Relaxed structures from a DFT study of Pd on Mo's site in MoS2 (P63/mmc)

They can include metastable forms and reference structures, such as a clean host or a free molecule. Learned potentials proposed many of the starting structures, and made any amorphous part.

A periodic cell (Mo37PdS76, charge -2), relaxed in r2SCAN+rVV10:
114
Lattice="-11.1062 -8.2442 0 1.5866 -13.7404 0 -3.1732 -5.4962 12.4361" pbc="T T T"
S -9.523 -18.241 1.532
S -1.634 -15.597 1.544
S -9.53 -12.802 1.549
S -6.361 -12.831 1.549
S -3.231 -12.847 1.529
S -7.889 -10.098 1.544
S -6.284 -7.35 1.53
S -7.818 -21.084 1.564
S -6.359 -18.314 1.565
S -7.943 -15.555 1.556
S -4.785 -15.583 1.55
S -0.111 -12.836 1.565
S -11.109 -10.05 1.569
S -4.739 -10.088 1.553
S -1.572 -10.066 1.565
S -3.148 -7.328 1.55
S 0.003 -7.303 1.557
S -4.765 -4.593 1.555
S -1.586 -4.565 1.552
Pd -9.517 -20.746 3.106
Mo -6.221 -20.154 3.109
Mo -7.93 -17.375 3.111
Mo -4.767 -17.406 3.11
Mo -3.21 -14.668 3.109
Mo -0.093 -14.68 3.108
Mo -9.523 -14.625 3.11
Mo -6.361 -14.648 3.11
Mo -11.111 -11.891 3.109
Mo -7.932 -11.912 3.109
Mo -4.778 -11.927 3.109
Mo -1.711 -11.908 3.109
Mo -9.43 -9.185 3.108
Mo -6.311 -9.173 3.109
Mo -3.159 -9.157 3.11
Mo -0.004 -9.125 3.111
Mo -4.733 -6.431 3.109
Mo -1.578 -6.389 3.109
Mo -3.187 -3.671 3.109
S -0.109 -12.834 4.649
S -11.109 -10.05 4.648
S -7.821 -21.083 4.65
S -6.358 -18.315 4.655
S -3.178 -18.333 4.664
S -9.523 -18.238 4.691
S -7.942 -15.554 4.664
S -4.784 -15.583 4.668
S -1.633 -15.597 4.673
S -11.104 -15.546 4.663
S -9.53 -12.802 4.669
S -6.361 -12.83 4.67
S -3.231 -12.847 4.689
S -7.889 -10.097 4.674
S -4.74 -10.088 4.665
S -1.572 -10.068 4.655
S -6.284 -7.35 4.688
S -3.148 -7.327 4.668
S -1.586 -4.564 4.666
S -11.108 -22.901 7.771
S -9.52 -20.153 7.766
S -6.345 -20.152 7.768
S -11.105 -17.404 7.764
S -7.933 -17.404 7.763
S -4.757 -17.403 7.772
S -1.586 -17.403 7.776
S -12.694 -14.654 7.772
S -9.519 -14.656 7.767
S -6.343 -14.656 7.771
S -3.17 -14.656 7.774
S -11.107 -11.907 7.772
S -7.932 -11.908 7.771
S -4.758 -11.908 7.773
S -1.587 -11.909 7.772
S -9.52 -9.161 7.769
S -6.345 -9.16 7.77
S -3.172 -9.158 7.771
S -4.758 -6.41 7.773
Mo -9.52 -23.815 9.327
Mo -11.105 -21.069 9.327
Mo -7.932 -21.068 9.324
Mo -12.691 -18.319 9.327
Mo -9.519 -18.319 9.321
Mo -6.347 -18.319 9.326
Mo -3.172 -18.319 9.332
Mo -11.105 -15.573 9.324
Mo -7.932 -15.573 9.324
Mo -4.757 -15.571 9.329
Mo -1.585 -15.57 9.334
Mo -12.692 -12.823 9.331
Mo -9.519 -12.824 9.327
Mo -6.346 -12.824 9.328
Mo -3.172 -12.825 9.331
Mo -7.933 -10.075 9.327
Mo -4.759 -10.075 9.328
Mo -6.345 -7.327 9.326
Mo -3.172 -7.327 9.329
S -11.105 -22.899 10.889
S -7.933 -22.898 10.883
S -12.69 -20.152 10.885
S -9.518 -20.151 10.88
S -6.347 -20.151 10.881
S -11.104 -17.404 10.88
S -7.934 -17.404 10.88
S -4.762 -17.404 10.885
S -1.585 -17.404 10.891
S -12.69 -14.657 10.885
S -9.519 -14.658 10.881
S -6.347 -14.656 10.884
S -3.171 -14.656 10.891
S -11.104 -11.907 10.885
S -7.933 -11.907 10.883
S -4.76 -11.908 10.885
S -6.346 -9.159 10.883
S -3.171 -9.16 10.884
S -4.76 -6.412 10.887

A periodic cell (Mo37PdS76), relaxed in r2SCAN+rVV10:
114
Lattice="-11.1062 -8.2442 0 1.5866 -13.7404 0 -3.1732 -5.4962 12.4361" pbc="T T T"
S -9.335 -7.452 1.443
S -1.637 -15.599 1.537
S -0.101 -12.869 1.491
S -3.195 -12.826 1.547
S -11.114 -10.089 1.538
S -7.875 -10.14 1.531
S -6.404 -18.321 1.603
S -7.955 -15.578 1.6
S -4.784 -15.584 1.565
S -9.529 -12.832 1.56
S -6.345 -12.841 1.56
S -4.742 -10.08 1.56
S -1.587 -10.037 1.591
S -6.308 -7.342 1.556
S -3.174 -7.313 1.57
S -0.012 -7.321 1.597
S -4.791 -4.576 1.569
S -1.603 -4.573 1.556
S -9.55 -18.381 1.735
Pd -9.446 -20.679 2.943
Mo -6.295 -20.171 3.107
Mo -4.788 -17.403 3.133
Mo -6.348 -14.651 3.128
Mo -3.189 -14.662 3.113
Mo -0.071 -14.671 3.076
Mo -9.533 -14.631 3.144
Mo -11.116 -11.903 3.105
Mo -7.929 -11.928 3.115
Mo -4.762 -11.914 3.117
Mo -1.657 -11.859 3.112
Mo -9.439 -9.213 3.069
Mo -6.33 -9.184 3.111
Mo -3.181 -9.142 3.134
Mo -4.76 -6.407 3.124
Mo -1.603 -6.381 3.129
Mo -3.192 -3.661 3.116
Mo -7.991 -17.368 3.209
Mo -0.035 -9.114 3.203
S -7.864 -21.124 4.62
S 0.011 -12.784 4.578
S -11.111 -10.051 4.626
S -6.368 -18.349 4.692
S -3.189 -18.313 4.681
S -4.769 -15.573 4.684
S -1.604 -15.568 4.671
S -11.14 -15.501 4.713
S -7.932 -15.511 4.709
S -9.536 -12.796 4.681
S -6.344 -12.824 4.68
S -3.186 -12.831 4.678
S -7.91 -10.105 4.67
S -4.762 -10.084 4.68
S -1.625 -10.068 4.706
S -6.327 -7.35 4.672
S -3.182 -7.307 4.689
S -1.597 -4.549 4.676
S -9.55 -18.137 4.811
S -11.105 -22.897 7.778
S -9.517 -20.151 7.778
S -6.344 -20.153 7.778
S -11.106 -17.404 7.779
S -7.929 -17.402 7.778
S -4.756 -17.402 7.782
S -1.583 -17.403 7.783
S -12.691 -14.655 7.781
S -9.516 -14.657 7.778
S -6.341 -14.655 7.782
S -3.168 -14.655 7.782
S -11.105 -11.906 7.779
S -7.929 -11.908 7.779
S -4.755 -11.908 7.782
S -1.583 -11.909 7.78
S -9.517 -9.159 7.777
S -6.344 -9.16 7.779
S -3.171 -9.16 7.781
S -4.758 -6.41 7.781
Mo -9.518 -23.814 9.333
Mo -11.103 -21.068 9.337
Mo -7.931 -21.068 9.334
Mo -12.69 -18.321 9.337
Mo -9.517 -18.318 9.333
Mo -6.344 -18.319 9.335
Mo -3.17 -18.319 9.338
Mo -11.103 -15.573 9.334
Mo -7.929 -15.572 9.335
Mo -4.755 -15.57 9.337
Mo -1.582 -15.571 9.338
Mo -12.689 -12.823 9.338
Mo -9.516 -12.823 9.333
Mo -6.343 -12.823 9.337
Mo -3.169 -12.824 9.338
Mo -7.932 -10.075 9.334
Mo -4.758 -10.076 9.336
Mo -6.345 -7.328 9.335
Mo -3.172 -7.328 9.336
S -11.104 -22.899 10.894
S -7.932 -22.9 10.89
S -12.689 -20.153 10.895
S -9.516 -20.15 10.891
S -6.345 -20.152 10.89
S -11.102 -17.405 10.891
S -7.931 -17.403 10.89
S -4.759 -17.402 10.891
S -1.582 -17.403 10.895
S -12.689 -14.66 10.89
S -9.516 -14.655 10.889
S -6.343 -14.655 10.893
S -3.167 -14.656 10.896
S -11.1 -11.905 10.888
S -7.931 -11.907 10.891
S -4.757 -11.908 10.893
S -6.346 -9.16 10.89
S -3.171 -9.16 10.892
S -4.759 -6.413 10.891

A periodic cell (Mo37PdS76, charge -1, atomic moments summing to 0.8 μB), relaxed in r2SCAN+rVV10:
114
Lattice="-11.1062 -8.2442 0 1.5866 -13.7404 0 -3.1732 -5.4962 12.4361" pbc="T T T"
S -1.65 -15.605 1.535
S -0.148 -12.871 1.484
S -3.228 -12.833 1.535
S -11.118 -10.073 1.541
S -7.886 -10.118 1.533
S -9.36 -7.403 1.469
S -6.294 -7.343 1.536
S -6.392 -18.299 1.594
S -7.96 -15.574 1.591
S -4.794 -15.58 1.561
S -9.534 -12.821 1.56
S -6.364 -12.833 1.556
S -4.745 -10.08 1.559
S -1.578 -10.041 1.588
S -3.163 -7.319 1.565
S -0.004 -7.326 1.592
S -4.784 -4.583 1.564
S -1.6 -4.571 1.555
S -9.536 -18.374 1.706
Pd -9.507 -20.708 2.95
Mo -6.249 -20.152 3.1
Mo -4.778 -17.4 3.127
Mo -3.206 -14.663 3.109
Mo -0.092 -14.672 3.073
Mo -9.534 -14.628 3.139
Mo -6.363 -14.644 3.124
Mo -11.121 -11.892 3.103
Mo -7.939 -11.913 3.114
Mo -4.78 -11.917 3.114
Mo -1.697 -11.879 3.103
Mo -9.443 -9.188 3.071
Mo -6.329 -9.173 3.108
Mo -3.178 -9.147 3.128
Mo -4.75 -6.417 3.119
Mo -1.594 -6.383 3.124
Mo -3.196 -3.666 3.112
Mo -7.957 -17.364 3.194
Mo -0.028 -9.121 3.192
S -7.885 -21.068 4.589
S -0.036 -12.79 4.575
S -11.118 -10.036 4.622
S -6.355 -18.329 4.686
S -3.185 -18.321 4.675
S -4.78 -15.571 4.678
S -1.619 -15.574 4.666
S -11.13 -15.514 4.703
S -7.939 -15.516 4.703
S -9.542 -12.789 4.676
S -6.362 -12.819 4.678
S -3.214 -12.836 4.681
S -7.917 -10.085 4.666
S -4.763 -10.083 4.673
S -1.616 -10.072 4.693
S -6.314 -7.347 4.682
S -3.17 -7.313 4.683
S -1.596 -4.55 4.672
S -9.537 -18.157 4.798
S -11.107 -22.899 7.772
S -9.52 -20.151 7.771
S -6.346 -20.152 7.771
S -11.107 -17.404 7.77
S -7.931 -17.403 7.769
S -4.757 -17.402 7.775
S -1.585 -17.404 7.777
S -12.693 -14.655 7.775
S -9.518 -14.656 7.772
S -6.343 -14.655 7.775
S -3.17 -14.656 7.777
S -11.106 -11.907 7.774
S -7.931 -11.908 7.773
S -4.757 -11.909 7.776
S -1.585 -11.91 7.774
S -9.52 -9.158 7.77
S -6.345 -9.161 7.772
S -3.172 -9.16 7.774
S -4.758 -6.41 7.775
Mo -9.52 -23.814 9.328
Mo -11.104 -21.068 9.331
Mo -7.933 -21.067 9.327
Mo -12.691 -18.32 9.33
Mo -9.519 -18.319 9.325
Mo -6.346 -18.319 9.328
Mo -3.172 -18.32 9.333
Mo -11.105 -15.573 9.327
Mo -7.931 -15.572 9.328
Mo -4.757 -15.57 9.332
Mo -1.584 -15.571 9.333
Mo -12.691 -12.824 9.332
Mo -9.518 -12.823 9.328
Mo -6.345 -12.823 9.331
Mo -3.171 -12.825 9.333
Mo -7.933 -10.075 9.328
Mo -4.759 -10.076 9.33
Mo -6.346 -7.328 9.327
Mo -3.173 -7.328 9.33
S -11.105 -22.9 10.889
S -7.933 -22.899 10.884
S -12.69 -20.152 10.888
S -9.518 -20.151 10.884
S -6.347 -20.152 10.883
S -11.104 -17.405 10.883
S -7.933 -17.404 10.883
S -4.761 -17.403 10.885
S -1.585 -17.404 10.891
S -12.69 -14.659 10.885
S -9.518 -14.656 10.883
S -6.346 -14.655 10.887
S -3.169 -14.657 10.891
S -11.102 -11.905 10.884
S -7.932 -11.906 10.885
S -4.758 -11.908 10.887
S -6.347 -9.16 10.884
S -3.172 -9.16 10.886
S -4.761 -6.414 10.885

A periodic cell (Mo37PdS76, charge +1, atomic moments summing to 0.9 μB), relaxed in r2SCAN+rVV10:
114
Lattice="-11.1062 -8.2442 0 1.5866 -13.7404 0 -3.1732 -5.4962 12.4361" pbc="T T T"
S -9.342 -7.453 1.44
S -1.62 -15.609 1.534
S -0.089 -12.88 1.485
S -3.192 -12.844 1.544
S -11.105 -10.104 1.53
S -7.872 -10.143 1.528
S -6.399 -18.332 1.6
S -7.941 -15.584 1.596
S -4.772 -15.6 1.56
S -9.518 -12.84 1.554
S -6.336 -12.848 1.556
S -4.731 -10.089 1.554
S -1.564 -10.059 1.594
S -6.3 -7.353 1.551
S -3.164 -7.332 1.562
S 0.001 -7.328 1.591
S -4.779 -4.589 1.561
S -1.594 -4.585 1.551
S -9.533 -18.351 1.7
Pd -9.438 -20.604 2.921
Mo -6.302 -20.199 3.101
Mo -4.778 -17.421 3.128
Mo -6.334 -14.66 3.124
Mo -3.179 -14.677 3.11
Mo -0.044 -14.682 3.072
Mo -9.522 -14.638 3.14
Mo -11.107 -11.914 3.101
Mo -7.922 -11.934 3.111
Mo -4.755 -11.92 3.113
Mo -1.637 -11.903 3.106
Mo -9.446 -9.218 3.064
Mo -6.321 -9.192 3.107
Mo -3.168 -9.16 3.13
Mo -4.748 -6.418 3.118
Mo -1.597 -6.395 3.122
Mo -3.182 -3.674 3.111
Mo -7.982 -17.371 3.204
Mo -0.01 -9.109 3.206
S -7.874 -21.119 4.612
S 0.023 -12.794 4.582
S -11.101 -10.064 4.626
S -6.365 -18.36 4.688
S -3.178 -18.327 4.677
S -4.757 -15.59 4.68
S -1.587 -15.579 4.664
S -11.13 -15.501 4.71
S -7.918 -15.516 4.704
S -9.525 -12.804 4.679
S -6.335 -12.831 4.676
S -3.18 -12.848 4.672
S -7.908 -10.108 4.665
S -4.752 -10.093 4.678
S -1.602 -10.087 4.701
S -6.32 -7.358 4.665
S -3.172 -7.324 4.684
S -1.589 -4.562 4.672
S -9.537 -18.104 4.834
S -11.107 -22.897 7.772
S -6.347 -20.153 7.773
S -9.519 -20.15 7.774
S -11.108 -17.403 7.775
S -7.93 -17.401 7.775
S -4.759 -17.403 7.776
S -1.585 -17.403 7.776
S -12.692 -14.655 7.775
S -9.517 -14.657 7.775
S -6.344 -14.655 7.777
S -3.171 -14.655 7.776
S -11.106 -11.907 7.773
S -7.931 -11.908 7.774
S -4.757 -11.909 7.776
S -1.584 -11.909 7.775
S -9.52 -9.158 7.772
S -6.346 -9.16 7.773
S -3.172 -9.161 7.774
S -4.76 -6.411 7.774
Mo -9.52 -23.814 9.327
Mo -11.105 -21.067 9.331
Mo -7.934 -21.068 9.329
Mo -12.692 -18.32 9.331
Mo -9.519 -18.318 9.328
Mo -6.346 -18.32 9.33
Mo -3.172 -18.32 9.331
Mo -11.105 -15.572 9.329
Mo -7.93 -15.572 9.331
Mo -4.757 -15.571 9.331
Mo -1.585 -15.571 9.331
Mo -12.691 -12.823 9.33
Mo -9.518 -12.823 9.328
Mo -6.344 -12.823 9.331
Mo -3.171 -12.824 9.331
Mo -7.933 -10.075 9.328
Mo -4.759 -10.076 9.329
Mo -6.347 -7.329 9.328
Mo -3.173 -7.328 9.328
S -11.106 -22.899 10.887
S -7.935 -22.9 10.883
S -12.691 -20.153 10.887
S -9.519 -20.151 10.885
S -6.346 -20.153 10.883
S -11.105 -17.404 10.884
S -7.932 -17.404 10.885
S -4.76 -17.403 10.884
S -1.584 -17.403 10.887
S -12.692 -14.659 10.882
S -9.518 -14.655 10.884
S -6.343 -14.655 10.886
S -3.17 -14.656 10.888
S -11.102 -11.905 10.882
S -7.933 -11.907 10.884
S -4.758 -11.908 10.886
S -6.347 -9.161 10.883
S -3.174 -9.16 10.884
S -4.761 -6.414 10.883

A periodic cell (Mo37PdS76, charge -2), relaxed in r2SCAN+rVV10:
114
Lattice="-11.1062 -8.2442 0 1.5866 -13.7404 0 -3.1732 -5.4962 12.4361" pbc="T T T"
S -1.638 -15.609 1.545
S -0.155 -12.87 1.498
S -3.236 -12.843 1.53
S -7.874 -10.115 1.543
S -9.349 -7.376 1.5
S -6.269 -7.346 1.535
S -6.358 -18.295 1.595
S -7.948 -15.595 1.6
S -4.782 -15.583 1.569
S -9.521 -12.825 1.567
S -6.362 -12.842 1.562
S -11.1 -10.069 1.552
S -4.734 -10.088 1.57
S -1.564 -10.05 1.593
S -3.139 -7.327 1.57
S 0.018 -7.34 1.595
S -4.758 -4.592 1.573
S -1.577 -4.577 1.564
S -9.521 -18.391 1.679
Pd -9.509 -20.73 2.969
Mo -6.202 -20.136 3.107
Mo -4.757 -17.404 3.132
Mo -6.358 -14.651 3.13
Mo -3.197 -14.661 3.115
Mo -0.081 -14.675 3.082
Mo -9.518 -14.638 3.144
Mo -11.102 -11.894 3.112
Mo -7.928 -11.915 3.121
Mo -4.778 -11.932 3.12
Mo -1.719 -11.894 3.104
Mo -9.423 -9.181 3.082
Mo -6.314 -9.17 3.115
Mo -3.159 -9.153 3.131
Mo -4.725 -6.431 3.125
Mo -1.566 -6.394 3.13
Mo -3.173 -3.67 3.12
Mo -7.908 -17.394 3.191
Mo -0.017 -9.137 3.187
S -7.871 -21.037 4.579
S -0.046 -12.788 4.575
S -11.1 -10.033 4.63
S -6.321 -18.323 4.694
S -3.161 -18.331 4.679
S -4.767 -15.575 4.682
S -1.609 -15.578 4.67
S -11.106 -15.54 4.704
S -7.929 -15.546 4.704
S -9.527 -12.797 4.684
S -6.359 -12.829 4.686
S -3.217 -12.844 4.696
S -7.901 -10.083 4.675
S -4.749 -10.091 4.675
S -1.598 -10.083 4.69
S -6.288 -7.35 4.697
S -3.146 -7.324 4.689
S -1.575 -4.558 4.678
S -9.52 -18.204 4.795
S -11.107 -22.898 7.776
S -9.521 -20.152 7.773
S -6.347 -20.152 7.772
S -11.105 -17.405 7.77
S -7.933 -17.404 7.768
S -4.757 -17.401 7.777
S -1.585 -17.403 7.779
S -12.693 -14.655 7.777
S -9.519 -14.655 7.772
S -6.343 -14.655 7.777
S -3.17 -14.656 7.779
S -11.106 -11.906 7.776
S -7.932 -11.908 7.775
S -4.757 -11.908 7.778
S -1.585 -11.909 7.777
S -9.52 -9.158 7.773
S -6.346 -9.16 7.775
S -3.173 -9.159 7.775
S -4.759 -6.41 7.777
Mo -9.521 -23.815 9.331
Mo -11.105 -21.069 9.335
Mo -7.934 -21.068 9.331
Mo -12.691 -18.32 9.332
Mo -9.52 -18.32 9.327
Mo -6.347 -18.319 9.331
Mo -3.173 -18.321 9.336
Mo -11.105 -15.574 9.329
Mo -7.932 -15.574 9.329
Mo -4.757 -15.571 9.334
Mo -1.585 -15.572 9.337
Mo -12.692 -12.824 9.335
Mo -9.519 -12.823 9.332
Mo -6.346 -12.824 9.334
Mo -3.172 -12.826 9.336
Mo -7.934 -10.076 9.331
Mo -4.76 -10.077 9.333
Mo -6.347 -7.328 9.33
Mo -3.174 -7.328 9.333
S -11.106 -22.901 10.895
S -7.933 -22.899 10.888
S -12.691 -20.152 10.893
S -9.519 -20.15 10.889
S -6.346 -20.151 10.886
S -11.105 -17.404 10.886
S -7.934 -17.403 10.886
S -4.762 -17.402 10.89
S -1.585 -17.404 10.895
S -12.69 -14.658 10.888
S -9.518 -14.657 10.886
S -6.346 -14.656 10.89
S -3.169 -14.657 10.897
S -11.103 -11.906 10.889
S -7.932 -11.906 10.888
S -4.758 -11.908 10.892
S -6.347 -9.16 10.888
S -3.172 -9.16 10.889
S -4.761 -6.413 10.89

A periodic cell (Mo37PdS76), relaxed in r2SCAN+rVV10:
114
Lattice="-11.1062 -8.2442 0 1.5866 -13.7404 0 -3.1732 -5.4962 12.4361" pbc="T T T"
S -1.638 -15.646 1.534
S -3.198 -12.871 1.543
S -0.107 -12.921 1.503
S -7.888 -10.172 1.531
S -11.111 -10.125 1.549
S -9.386 -7.461 1.487
S -6.319 -7.385 1.549
S -1.601 -4.613 1.55
S -9.546 -18.363 1.65
S -6.386 -18.367 1.579
S -7.947 -15.605 1.575
S -4.782 -15.624 1.552
S -9.53 -12.869 1.551
S -6.348 -12.879 1.551
S -4.749 -10.122 1.553
S -1.594 -10.092 1.57
S -3.178 -7.357 1.555
S -0.017 -7.348 1.569
S -4.787 -4.621 1.556
Pd -9.494 -20.763 3.016
Mo -6.292 -20.196 3.105
Mo -4.786 -17.445 3.118
Mo -9.535 -14.675 3.124
Mo -6.35 -14.693 3.115
Mo -3.195 -14.71 3.107
Mo -0.084 -14.725 3.086
Mo -7.933 -11.97 3.109
Mo -4.769 -11.957 3.109
Mo -11.117 -11.949 3.103
Mo -1.663 -11.909 3.104
Mo -9.437 -9.251 3.085
Mo -6.336 -9.223 3.107
Mo -3.179 -9.184 3.118
Mo -4.762 -6.452 3.113
Mo -1.603 -6.427 3.115
Mo -3.194 -3.709 3.108
Mo -7.981 -17.418 3.158
Mo -0.023 -9.158 3.154
S -7.861 -21.165 4.643
S -0.049 -12.877 4.624
S -11.111 -10.106 4.632
S -6.366 -18.381 4.674
S -3.192 -18.36 4.67
S -9.546 -18.236 4.73
S -11.135 -15.56 4.688
S -7.935 -15.569 4.683
S -4.774 -15.618 4.673
S -1.62 -15.629 4.668
S -6.348 -12.87 4.671
S -3.191 -12.874 4.669
S -9.535 -12.85 4.672
S -7.906 -10.154 4.671
S -4.758 -10.124 4.669
S -1.612 -10.109 4.679
S -6.328 -7.388 4.667
S -3.181 -7.354 4.676
S -1.598 -4.601 4.668
S -11.107 -22.9 7.776
S -9.518 -20.151 7.773
S -6.344 -20.152 7.774
S -11.106 -17.403 7.773
S -7.931 -17.402 7.772
S -4.757 -17.402 7.777
S -1.585 -17.403 7.779
S -12.693 -14.654 7.776
S -9.518 -14.656 7.774
S -6.342 -14.654 7.776
S -3.169 -14.655 7.778
S -11.106 -11.907 7.776
S -7.93 -11.907 7.776
S -4.757 -11.907 7.777
S -1.585 -11.908 7.776
S -9.519 -9.16 7.775
S -6.345 -9.159 7.776
S -3.172 -9.159 7.776
S -4.759 -6.41 7.777
Mo -9.519 -23.815 9.331
Mo -11.104 -21.068 9.331
Mo -7.932 -21.067 9.329
Mo -12.691 -18.32 9.331
Mo -9.517 -18.319 9.327
Mo -6.345 -18.319 9.329
Mo -3.171 -18.32 9.334
Mo -11.104 -15.573 9.328
Mo -7.93 -15.572 9.329
Mo -4.756 -15.57 9.331
Mo -1.584 -15.571 9.334
Mo -12.691 -12.824 9.333
Mo -9.517 -12.823 9.329
Mo -6.344 -12.823 9.331
Mo -3.17 -12.824 9.333
Mo -7.932 -10.075 9.331
Mo -4.758 -10.076 9.331
Mo -6.345 -7.327 9.331
Mo -3.172 -7.328 9.331
S -11.105 -22.898 10.889
S -7.933 -22.899 10.885
S -12.689 -20.152 10.888
S -9.517 -20.15 10.884
S -6.346 -20.15 10.884
S -11.103 -17.405 10.883
S -7.931 -17.403 10.884
S -4.76 -17.402 10.886
S -1.584 -17.404 10.891
S -12.69 -14.659 10.885
S -9.517 -14.656 10.883
S -6.344 -14.655 10.886
S -3.17 -14.655 10.891
S -11.102 -11.907 10.885
S -7.932 -11.907 10.886
S -4.758 -11.907 10.887
S -6.346 -9.159 10.886
S -3.172 -9.159 10.886
S -4.76 -6.413 10.887

A periodic cell (Mo17PdS36), relaxed in r2SCAN+rVV10:
54
Lattice="9.5196 0 0 4.7598 8.2442 0 0 0 12.4361" pbc="T T T"
S 1.776 0.805 1.441
S 9.541 3.854 1.439
S 4.87 0.906 1.545
S 3.226 3.669 1.522
S 7.995 6.421 1.459
S 11.178 6.476 1.546
S 6.385 3.624 1.563
S 4.767 6.421 1.562
S 8.083 0.972 1.75
Pd 9.998 2.085 2.881
Mo 3.249 1.786 3.049
Mo 11.128 4.632 3.046
Mo 4.793 4.568 3.1
Mo 7.898 4.675 3.075
Mo 6.431 7.206 3.072
Mo 9.543 7.316 3.093
Mo 6.361 1.812 3.175
Mo 12.71 7.302 3.179
S 1.612 0.862 4.541
S 9.514 3.685 4.543
S 3.182 3.643 4.606
S 4.754 0.893 4.663
S 6.39 3.67 4.667
S 4.813 6.397 4.669
S 7.986 6.417 4.697
S 11.104 6.376 4.666
S 7.797 0.803 4.809
S 3.17 1.827 7.739
S 6.345 1.828 7.736
S 9.519 1.828 7.74
S 4.755 4.574 7.74
S 7.932 4.575 7.74
S 11.104 4.575 7.739
S 6.344 7.327 7.741
S 9.52 7.327 7.739
S 12.691 7.325 7.736
Mo 1.589 0.917 9.296
Mo 4.764 0.917 9.291
Mo 7.936 0.916 9.29
Mo 3.175 3.663 9.293
Mo 6.348 3.663 9.293
Mo 9.523 3.664 9.294
Mo 4.761 6.412 9.291
Mo 7.936 6.413 9.291
Mo 11.111 6.413 9.291
S 3.174 1.827 10.848
S 6.346 1.826 10.845
S 9.516 1.828 10.848
S 4.757 4.575 10.845
S 7.929 4.576 10.843
S 11.106 4.578 10.846
S 6.343 7.321 10.844
S 9.521 7.325 10.843
S 12.691 7.326 10.846

A periodic cell (Mo37PdS76), relaxed in r2SCAN+rVV10:
114
Lattice="-11.1062 -8.2442 0 1.5866 -13.7404 0 -3.1732 -5.4962 12.4361" pbc="T T T"
S -6.295 -18.315 1.534
S -9.486 -18.154 1.461
S -7.888 -15.505 1.532
S -7.876 -10.103 1.549
S -9.329 -7.416 1.459
S -6.237 -7.358 1.531
S 0.023 -7.3 1.55
S -4.719 -15.57 1.556
S -1.554 -15.565 1.6
S -9.503 -12.806 1.559
S -6.307 -12.823 1.558
S -3.13 -12.832 1.597
S -11.103 -10.06 1.597
S -4.707 -10.095 1.561
S -1.554 -10.109 1.596
S -3.122 -7.341 1.565
S -4.718 -4.584 1.553
S -1.56 -4.572 1.566
S 0.095 -12.785 1.748
Pd -9.012 -19.887 2.933
Mo -6.239 -20.205 3.065
Mo -4.724 -17.407 3.1
Mo -7.908 -17.328 3.066
Mo -6.31 -14.652 3.112
Mo -3.163 -14.671 3.143
Mo -9.485 -14.639 3.109
Mo -11.087 -11.907 3.131
Mo -7.899 -11.919 3.114
Mo -4.74 -11.916 3.127
Mo -9.464 -9.227 3.107
Mo -6.289 -9.171 3.11
Mo -3.14 -9.17 3.131
Mo -0.017 -9.111 3.109
Mo -4.711 -6.417 3.112
Mo -1.552 -6.404 3.121
Mo -3.152 -3.681 3.125
Mo -0.006 -14.659 3.209
Mo -1.583 -11.935 3.209
S -7.867 -21.093 4.593
S -9.492 -18.296 4.591
S -6.328 -18.338 4.617
S -3.155 -18.331 4.671
S -11.068 -15.553 4.676
S -7.9 -15.555 4.664
S -4.749 -15.597 4.68
S -1.604 -15.624 4.709
S -9.489 -12.823 4.677
S -6.324 -12.83 4.678
S -3.205 -12.847 4.712
S -11.057 -10.08 4.697
S -7.878 -10.09 4.67
S -4.725 -10.085 4.684
S -1.548 -10.06 4.701
S -6.286 -7.343 4.666
S -3.134 -7.328 4.678
S -1.561 -4.583 4.687
S -0.127 -12.915 4.815
S -11.107 -22.902 7.783
S -9.52 -20.152 7.78
S -6.345 -20.153 7.782
S -11.106 -17.404 7.781
S -7.932 -17.405 7.78
S -4.758 -17.406 7.783
S -1.585 -17.405 7.788
S -12.694 -14.655 7.785
S -9.519 -14.656 7.782
S -6.345 -14.657 7.782
S -3.171 -14.657 7.784
S -11.107 -11.908 7.785
S -7.932 -11.907 7.783
S -4.76 -11.906 7.783
S -1.589 -11.906 7.781
S -9.518 -9.158 7.782
S -6.346 -9.158 7.784
S -3.174 -9.159 7.784
S -4.76 -6.411 7.785
Mo -9.518 -23.815 9.338
Mo -11.107 -21.068 9.334
Mo -7.932 -21.067 9.337
Mo -12.693 -18.32 9.338
Mo -9.519 -18.321 9.336
Mo -6.345 -18.321 9.337
Mo -3.172 -18.321 9.341
Mo -11.105 -15.573 9.337
Mo -7.931 -15.573 9.337
Mo -4.759 -15.574 9.338
Mo -1.585 -15.572 9.342
Mo -12.692 -12.824 9.343
Mo -9.518 -12.824 9.337
Mo -6.346 -12.824 9.338
Mo -3.174 -12.823 9.338
Mo -7.932 -10.075 9.338
Mo -4.76 -10.075 9.339
Mo -6.346 -7.327 9.34
Mo -3.174 -7.328 9.34
S -11.103 -22.896 10.892
S -7.932 -22.898 10.892
S -12.693 -20.152 10.892
S -9.52 -20.152 10.89
S -6.346 -20.15 10.894
S -11.105 -17.405 10.892
S -7.932 -17.405 10.892
S -4.759 -17.406 10.896
S -1.586 -17.404 10.899
S -12.693 -14.66 10.893
S -9.518 -14.657 10.891
S -6.345 -14.658 10.893
S -3.176 -14.655 10.892
S -11.101 -11.906 10.893
S -7.931 -11.908 10.892
S -4.76 -11.908 10.893
S -6.347 -9.159 10.895
S -3.174 -9.159 10.895
S -4.761 -6.41 10.898
